Relaxed structures: InMnGaF6

Biaxial strain was applied to InMnGaF6 in the (0001) plane. Positive strain is tensile. The atoms and the rest of the lattice relaxed, so that the only stress is the imposed one.

InMnGaF6 (P312), spin-polarized, relaxed in r2SCAN+rVV10 (our DFT code):
{"group": "P312", "cell": {"a": 5.408, "c": 5.72}, "sites": [["F", "6l", 0.3627, 0.0587, 0.8129], ["Ga", "1e", "2/3", "1/3", 0], ["In", "1d", "1/3", "2/3", 0.5], ["Mn", "1a", 0, 0, 0]]}

InMnGaF6 (P312), spin-polarized, relaxed in PBEsol0 (our DFT code):
{"group": "P312", "cell": {"a": 5.4, "c": 5.826}, "sites": [["F", "6l", 0.3632, 0.0601, 0.8177], ["Ga", "1e", "2/3", "1/3", 0], ["In", "1d", "1/3", "2/3", 0.5], ["Mn", "1a", 0, 0, 0]]}

InMnGaF6 (P312), spin-polarized, relaxed in AM05 (SIESTA):
{"group": "P312", "cell": {"a": 5.474, "c": 5.851}, "sites": [["F", "6l", 0.3593, 0.0605, 0.8138], ["Ga", "1e", "2/3", "1/3", 0], ["In", "1d", "1/3", "2/3", 0.5], ["Mn", "1a", 0, 0, 0]]}

InMnGaF6 (P312), -3% biaxial strain in the (0001) plane, spin-polarized, relaxed in HSE06 (our DFT code) (doubtful: two programs disagree under PBEsol):
{"group": "P312", "cell": {"a": 5.299, "c": 6.173}, "sites": [["F", "6l", 0.3627, 0.0529, 0.8235], ["Ga", "1e", "2/3", "1/3", 0], ["In", "1d", "1/3", "2/3", 0.5], ["Mn", "1a", 0, 0, 0]]}

InMnGaF6 (P312), -3% biaxial strain in the (0001) plane, spin-polarized, relaxed in PBEsol (our DFT code) (doubtful: two programs disagree under PBEsol):
{"group": "P312", "cell": {"a": 5.266, "c": 6.0}, "sites": [["F", "6l", 0.3601, 0.0496, 0.8173], ["Ga", "1e", "2/3", "1/3", 0], ["In", "1d", "1/3", "2/3", 0.5], ["Mn", "1a", 0, 0, 0]]}

InMnGaF6 (P312), -3% biaxial strain in the (0001) plane, spin-polarized, relaxed in r2SCAN (our DFT code) (doubtful: two programs disagree under PBEsol):
{"group": "P312", "cell": {"a": 5.261, "c": 6.068}, "sites": [["F", "6l", 0.3623, 0.0494, 0.8205], ["Ga", "1e", "2/3", "1/3", 0], ["In", "1d", "1/3", "2/3", 0.5], ["Mn", "1a", 0, 0, 0]]}

InMnGaF6 (P312), -3% biaxial strain in the (0001) plane, spin-polarized, relaxed in r2SCAN+rVV10 (our DFT code):
{"group": "P312", "cell": {"a": 5.245, "c": 5.987}, "sites": [["F", "6l", 0.3621, 0.0484, 0.8183], ["Ga", "1e", "2/3", "1/3", 0], ["In", "1d", "1/3", "2/3", 0.5], ["Mn", "1a", 0, 0, 0]]}

InMnGaF6 (P312), -3% biaxial strain in the (0001) plane, spin-polarized, relaxed in PBEsol0 (our DFT code):
{"group": "P312", "cell": {"a": 5.238, "c": 6.046}, "sites": [["F", "6l", 0.3624, 0.051, 0.8212], ["Ga", "1e", "2/3", "1/3", 0], ["In", "1d", "1/3", "2/3", 0.5], ["Mn", "1a", 0, 0, 0]]}

InMnGaF6 (P312), -3% biaxial strain in the (0001) plane, spin-polarized, relaxed in AM05 (SIESTA):
{"group": "P312", "cell": {"a": 5.31, "c": 6.083}, "sites": [["F", "6l", 0.3587, 0.0517, 0.8175], ["Ga", "1e", "2/3", "1/3", 0], ["In", "1d", "1/3", "2/3", 0.5], ["Mn", "1a", 0, 0, 0]]}

InMnGaF6 (P312), -1.5% biaxial strain in the (0001) plane, spin-polarized, relaxed in HSE06 (our DFT code) (doubtful: two programs disagree under PBEsol):
{"group": "P312", "cell": {"a": 5.381, "c": 6.071}, "sites": [["F", "6l", 0.3631, 0.0575, 0.8221], ["Ga", "1e", "2/3", "1/3", 0], ["In", "1d", "1/3", "2/3", 0.5], ["Mn", "1a", 0, 0, 0]]}

InMnGaF6 (P312), -1.5% biaxial strain in the (0001) plane, spin-polarized, relaxed in PBEsol (our DFT code) (doubtful: two programs disagree under PBEsol):
{"group": "P312", "cell": {"a": 5.347, "c": 5.885}, "sites": [["F", "6l", 0.3604, 0.0544, 0.8154], ["Ga", "1e", "2/3", "1/3", 0], ["In", "1d", "1/3", "2/3", 0.5], ["Mn", "1a", 0, 0, 0]]}

InMnGaF6 (P312), -1.5% biaxial strain in the (0001) plane, spin-polarized, relaxed in r2SCAN (our DFT code) (doubtful: two programs disagree under PBEsol):
{"group": "P312", "cell": {"a": 5.342, "c": 5.951}, "sites": [["F", "6l", 0.3626, 0.0543, 0.8186], ["Ga", "1e", "2/3", "1/3", 0], ["In", "1d", "1/3", "2/3", 0.5], ["Mn", "1a", 0, 0, 0]]}

InMnGaF6 (P312), -1.5% biaxial strain in the (0001) plane, spin-polarized, relaxed in r2SCAN+rVV10 (our DFT code):
{"group": "P312", "cell": {"a": 5.326, "c": 5.859}, "sites": [["F", "6l", 0.3624, 0.0537, 0.8159], ["Ga", "1e", "2/3", "1/3", 0], ["In", "1d", "1/3", "2/3", 0.5], ["Mn", "1a", 0, 0, 0]]}

InMnGaF6 (P312), -1.5% biaxial strain in the (0001) plane, spin-polarized, relaxed in PBEsol0 (our DFT code):
{"group": "P312", "cell": {"a": 5.319, "c": 5.938}, "sites": [["F", "6l", 0.3627, 0.0557, 0.8196], ["Ga", "1e", "2/3", "1/3", 0], ["In", "1d", "1/3", "2/3", 0.5], ["Mn", "1a", 0, 0, 0]]}

InMnGaF6 (P312), -1.5% biaxial strain in the (0001) plane, spin-polarized, relaxed in AM05 (SIESTA):
{"group": "P312", "cell": {"a": 5.392, "c": 5.969}, "sites": [["F", "6l", 0.3589, 0.0563, 0.8157], ["Ga", "1e", "2/3", "1/3", 0], ["In", "1d", "1/3", "2/3", 0.5], ["Mn", "1a", 0, 0, 0]]}

InMnGaF6 (P312), +1.5% biaxial strain in the (0001) plane, spin-polarized, relaxed in HSE06 (our DFT code) (doubtful: two programs disagree under PBEsol):
{"group": "P312", "cell": {"a": 5.545, "c": 5.862}, "sites": [["F", "6l", 0.3643, 0.0655, 0.8188], ["Ga", "1e", "2/3", "1/3", 0], ["In", "1d", "1/3", "2/3", 0.5], ["Mn", "1a", 0, 0, 0]]}

InMnGaF6 (P312), +1.5% biaxial strain in the (0001) plane, spin-polarized, relaxed in PBEsol (our DFT code) (doubtful: two programs disagree under PBEsol):
{"group": "P312", "cell": {"a": 5.51, "c": 5.644}, "sites": [["F", "6l", 0.3614, 0.0625, 0.8111], ["Ga", "1e", "2/3", "1/3", 0], ["In", "1d", "1/3", "2/3", 0.5], ["Mn", "1a", 0, 0, 0]]}

InMnGaF6 (P312), +1.5% biaxial strain in the (0001) plane, spin-polarized, relaxed in r2SCAN (our DFT code) (doubtful: two programs disagree under PBEsol):
{"group": "P312", "cell": {"a": 5.505, "c": 5.7}, "sites": [["F", "6l", 0.3636, 0.0633, 0.8137], ["Ga", "1e", "2/3", "1/3", 0], ["In", "1d", "1/3", "2/3", 0.5], ["Mn", "1a", 0, 0, 0]]}

InMnGaF6 (P312), +1.5% biaxial strain in the (0001) plane, spin-polarized, relaxed in r2SCAN+rVV10 (our DFT code):
{"group": "P312", "cell": {"a": 5.488, "c": 5.575}, "sites": [["F", "6l", 0.3632, 0.0633, 0.8095], ["Ga", "1e", "2/3", "1/3", 0], ["In", "1d", "1/3", "2/3", 0.5], ["Mn", "1a", 0, 0, 0]]}

InMnGaF6 (P312), +1.5% biaxial strain in the (0001) plane, spin-polarized, relaxed in PBEsol0 (our DFT code):
{"group": "P312", "cell": {"a": 5.481, "c": 5.711}, "sites": [["F", "6l", 0.3638, 0.0641, 0.8157], ["Ga", "1e", "2/3", "1/3", 0], ["In", "1d", "1/3", "2/3", 0.5], ["Mn", "1a", 0, 0, 0]]}

InMnGaF6 (P312), +1.5% biaxial strain in the (0001) plane, spin-polarized, relaxed in AM05 (SIESTA):
{"group": "P312", "cell": {"a": 5.556, "c": 5.736}, "sites": [["F", "6l", 0.3599, 0.0644, 0.8116], ["Ga", "1e", "2/3", "1/3", 0], ["In", "1d", "1/3", "2/3", 0.5], ["Mn", "1a", 0, 0, 0]]}

InMnGaF6 (P312), +3% biaxial strain in the (0001) plane, spin-polarized, relaxed in HSE06 (our DFT code) (doubtful: two programs disagree under PBEsol):
{"group": "P312", "cell": {"a": 5.626, "c": 5.756}, "sites": [["F", "6l", 0.3651, 0.0688, 0.8171], ["Ga", "1e", "2/3", "1/3", 0], ["In", "1d", "1/3", "2/3", 0.5], ["Mn", "1a", 0, 0, 0]]}

InMnGaF6 (P312), +3% biaxial strain in the (0001) plane, spin-polarized, relaxed in PBEsol (our DFT code) (doubtful: two programs disagree under PBEsol):
{"group": "P312", "cell": {"a": 5.591, "c": 5.522}, "sites": [["F", "6l", 0.362, 0.0658, 0.8088], ["Ga", "1e", "2/3", "1/3", 0], ["In", "1d", "1/3", "2/3", 0.5], ["Mn", "1a", 0, 0, 0]]}

InMnGaF6 (P312), +3% biaxial strain in the (0001) plane, spin-polarized, relaxed in r2SCAN (our DFT code) (doubtful: two programs disagree under PBEsol):
{"group": "P312", "cell": {"a": 5.586, "c": 5.568}, "sites": [["F", "6l", 0.3642, 0.067, 0.8108], ["Ga", "1e", "2/3", "1/3", 0], ["In", "1d", "1/3", "2/3", 0.5], ["Mn", "1a", 0, 0, 0]]}

InMnGaF6 (P312), +3% biaxial strain in the (0001) plane, spin-polarized, relaxed in r2SCAN+rVV10 (our DFT code):
{"group": "P312", "cell": {"a": 5.569, "c": 5.422}, "sites": [["F", "6l", 0.3638, 0.0675, 0.8056], ["Ga", "1e", "2/3", "1/3", 0], ["In", "1d", "1/3", "2/3", 0.5], ["Mn", "1a", 0, 0, 0]]}

InMnGaF6 (P312), +3% biaxial strain in the (0001) plane, spin-polarized, relaxed in PBEsol0 (our DFT code):
{"group": "P312", "cell": {"a": 5.562, "c": 5.595}, "sites": [["F", "6l", 0.3645, 0.0675, 0.8135], ["Ga", "1e", "2/3", "1/3", 0], ["In", "1d", "1/3", "2/3", 0.5], ["Mn", "1a", 0, 0, 0]]}

InMnGaF6 (P312), +3% biaxial strain in the (0001) plane, spin-polarized, relaxed in AM05 (SIESTA):
{"group": "P312", "cell": {"a": 5.638, "c": 5.624}, "sites": [["F", "6l", 0.3606, 0.0672, 0.8096], ["Ga", "1e", "2/3", "1/3", 0], ["In", "1d", "1/3", "2/3", 0.5], ["Mn", "1a", 0, 0, 0]]}

InMnGaF6 (P312), +3% biaxial strain in the (0001) plane, other dimensions held, spin-polarized, relaxed in HSE06 (our DFT code) (doubtful: two programs disagree under PBEsol):
{"group": "P312", "cell": {"a": 5.626, "c": 5.968}, "sites": [["F", "6l", 0.3653, 0.0688, 0.8228], ["Ga", "1e", "2/3", "1/3", 0], ["In", "1d", "1/3", "2/3", 0.5], ["Mn", "1a", 0, 0, 0]]}

InMnGaF6 (P312), +3% biaxial strain in the (0001) plane, other dimensions held, spin-polarized, relaxed in PBEsol (our DFT code) (doubtful: two programs disagree under PBEsol):
{"group": "P312", "cell": {"a": 5.591, "c": 5.765}, "sites": [["F", "6l", 0.3623, 0.0652, 0.8161], ["Ga", "1e", "2/3", "1/3", 0], ["In", "1d", "1/3", "2/3", 0.5], ["Mn", "1a", 0, 0, 0]]}

InMnGaF6 (P312), +3% biaxial strain in the (0001) plane, other dimensions held, spin-polarized, relaxed in r2SCAN (our DFT code) (doubtful: two programs disagree under PBEsol):
{"group": "P312", "cell": {"a": 5.586, "c": 5.828}, "sites": [["F", "6l", 0.3645, 0.066, 0.8187], ["Ga", "1e", "2/3", "1/3", 0], ["In", "1d", "1/3", "2/3", 0.5], ["Mn", "1a", 0, 0, 0]]}

InMnGaF6 (P312), +3% biaxial strain in the (0001) plane, other dimensions held, spin-polarized, relaxed in r2SCAN+rVV10 (our DFT code):
{"group": "P312", "cell": {"a": 5.569, "c": 5.722}, "sites": [["F", "6l", 0.3643, 0.0653, 0.8155], ["Ga", "1e", "2/3", "1/3", 0], ["In", "1d", "1/3", "2/3", 0.5], ["Mn", "1a", 0, 0, 0]]}

InMnGaF6 (P312), +3% biaxial strain in the (0001) plane, other dimensions held, spin-polarized, relaxed in PBEsol0 (our DFT code):
{"group": "P312", "cell": {"a": 5.562, "c": 5.826}, "sites": [["F", "6l", 0.3648, 0.0671, 0.8202], ["Ga", "1e", "2/3", "1/3", 0], ["In", "1d", "1/3", "2/3", 0.5], ["Mn", "1a", 0, 0, 0]]}

InMnGaF6 (P312), +3% biaxial strain in the (0001) plane, other dimensions held, spin-polarized, relaxed in AM05 (SIESTA):
{"group": "P312", "cell": {"a": 5.638, "c": 5.851}, "sites": [["F", "6l", 0.3609, 0.0669, 0.8161], ["Ga", "1e", "2/3", "1/3", 0], ["In", "1d", "1/3", "2/3", 0.5], ["Mn", "1a", 0, 0, 0]]}
